Relaxed structures: Ta5NbN6

In Ta5NbN6, every N atom was replaced by C or P. Each began in the structure of Ta5NbN6, and the atoms and the lattice relaxed within its symmetry.

Ta5NbP6 (P-6), unstable to distortion according to a learned potential, relaxed in PBE (GPAW):
{"group": "P-6", "cell": {"a": 6.193, "c": 6.576}, "sites": [["Nb", "1b", 0, 0, 0.5], ["P", "6l", 0.0534, 0.3336, 0.2504], ["Ta", "1a", 0, 0, 0], ["Ta", "1c", "1/3", "2/3", 0], ["Ta", "1d", "1/3", "2/3", 0.5], ["Ta", "2i", "2/3", "1/3", 0.2106]]}

Ta5NbC6 (P-6), held on the lattice of Ta5NbN6, relaxed in PBE (GPAW):
{"group": "P-6", "cell": {"a": 5.229, "c": 5.844}, "sites": [["C", "6l", 0.0723, 0.3331, 0.2499], ["Nb", "1b", 0, 0, 0.5], ["Ta", "1a", 0, 0, 0], ["Ta", "1c", "1/3", "2/3", 0], ["Ta", "1d", "1/3", "2/3", 0.5], ["Ta", "2i", "2/3", "1/3", 0.2518]]}
